Orthorhombic IrPdGe2 from first principles

The starting structure is a calculated one from the Open Quantum Materials Database.

We optimised the atoms and lattice with plane-wave r2SCAN in our DFT code, keeping the symmetry. For comparison we relaxed it with PBEsol (our DFT code) and the machine-learned potential SevenNet-l3i5.

Computing times, on virtual CPUs of a shared AMD EPYC server
Method | k-points | One run
r2SCAN (our DFT code) | 11×7×6 | 1.8 min on 1 CPU
r2SCAN (VASP) | 11×7×6 | not given
PBEsol (our DFT code) | 11×7×6 | 88 s on 1 CPU
OFR2 (VASP) | 11×7×6 | not given
r2SCAN+SOC (our DFT code) | 11×7×6 | 2.4 min on 2 CPUs
HSE06 (our DFT code) | 10×7×6 | 86 s on 8 CPUs
HISS+SOC (our DFT code) | 10×7×6 | 7.4 min on 16 CPUs
SevenNet-l3i5 | n/a | under 1 s on 1 CPU
One run is the wall time to compute the 8-atom cell from scratch, at fixed geometry with those k-points, plus any analysis of its bands, orbitals and charges, which differs between methods.

The density of states is a broadened average over interpolated bands, and can be 20% or more from the value at the Fermi level itself.

The crystal is orthorhombic (Pmn21). Its primitive cell in JSON:
{"lattice_angstrom": [[3.638, 0.0, 0.0], [0.0, 5.565, 0.0], [0.0, 0.0, 6.2351]], "species": ["Ge", "Ge", "Ge", "Ge", "Pd", "Pd", "Ir", "Ir"], "fractional": [[0.0, 0.0535, 0.3815], [0.5, 0.9465, 0.8815], [0.0, 0.5644, 0.7178], [0.5, 0.4356, 0.2178], [0.0, 0.7466, 0.1027], [0.5, 0.2534, 0.6027], [0.0, 0.2488, 0.0021], [0.5, 0.7512, 0.5021]]}

Formation energy (eV/atom): r2SCAN gives −0.412, PBEsol gives −0.452, SevenNet-l3i5 gives −0.385
Volume per atom (Å³): r2SCAN gives 15.78, PBEsol gives 15.54, SevenNet-l3i5 gives 16.20
Bulk modulus (GPa): PBEsol gives 176, SevenNet-l3i5 gives 139
Density of states at E_F (states/eV per atom): r2SCAN gives 0.16, PBEsol gives 0.18
Shear modulus (GPa): PBEsol gives 80, SevenNet-l3i5 gives 31

It has no band gap in r2SCAN. It has none in HSE06 or HISS+SOC either.

At 0 K, PBEsol finds no imaginary vibration at the zone centre, though SevenNet-l3i5 finds a vibration that is very soft or unstable.